Relaxed structures: GaP

In GaP, every Ga atom was replaced by B, Al or In. Each began in the structure of GaP, and the atoms and the lattice relaxed within its symmetry.

AlP (P63mc), held on the lattice of GaP, relaxed in PBEsol (GPAW):
{"group": "P6_3mc", "cell": {"a": 3.866, "c": 6.369}, "sites": [["Al", "2b", "1/3", "2/3", 0.9998], ["P", "2b", "1/3", "2/3", 0.3742]]}
